Relaxed structures: Hf4CO

The C and O atoms of Hf4CO were arranged in different patterns on the sites that they share. All patterns used one cell of 24 atoms with 8 of these sites, and the atoms and the lattice relaxed.

Hf4CO (Pmm2), relaxed in PBEsol:
{"group": "Pmm2", "cell": {"a": 7.524, "b": 7.566, "c": 6.521}, "sites": [["C", "1a", 0, 0, 0.4907], ["C", "1c", 0.5, 0, 0.2404], ["C", "1d", 0.5, 0.5, 0.496], ["C", "1d", 0.5, 0.5, 0.9911], ["Hf", "2e", 0.2934, 0, 0.9945], ["Hf", "2e", 0.294, 0, 0.4933], ["Hf", "2f", 0.2069, 0.5, 0.9932], ["Hf", "2f", 0.2072, 0.5, 0.4926], ["Hf", "2g", 0, 0.2059, 0.74], ["Hf", "2g", 0, 0.2063, 0.245], ["Hf", "2h", 0.5, 0.2965, 0.2434], ["Hf", "2h", 0.5, 0.2966, 0.7435], ["O", "1a", 0, 0, 0.9947], ["O", "1b", 0, 0.5, 0.2435], ["O", "1b", 0, 0.5, 0.7425], ["O", "1c", 0.5, 0, 0.7469]]}

Hf4CO (Pmmm), relaxed in PBEsol:
{"group": "Pmmm", "cell": {"a": 6.523, "b": 7.543, "c": 7.549}, "sites": [["C", "1b", 0.5, 0, 0], ["C", "1g", 0, 0.5, 0.5], ["C", "2j", 0.245, 0, 0.5], ["Hf", "2q", 0, 0, 0.2948], ["Hf", "2r", 0, 0.5, 0.2092], ["Hf", "2s", 0.5, 0, 0.2968], ["Hf", "2t", 0.5, 0.5, 0.2064], ["Hf", "4y", 0.2529, 0.2072, 0], ["Hf", "4z", 0.251, 0.2955, 0.5], ["O", "1a", 0, 0, 0], ["O", "1h", 0.5, 0.5, 0.5], ["O", "2k", 0.2525, 0.5, 0]]}

Hf4CO (Cmmm), relaxed in PBEsol:
{"group": "Cmmm", "cell": {"a": 7.522, "b": 7.565, "c": 3.263}, "sites": [["C", "2d", 0, 0, 0.5], ["Hf", "4h", 0.2088, 0.5, 0.5], ["Hf", "4i", 0, 0.2033, 0], ["O", "2b", 0, 0.5, 0]]}
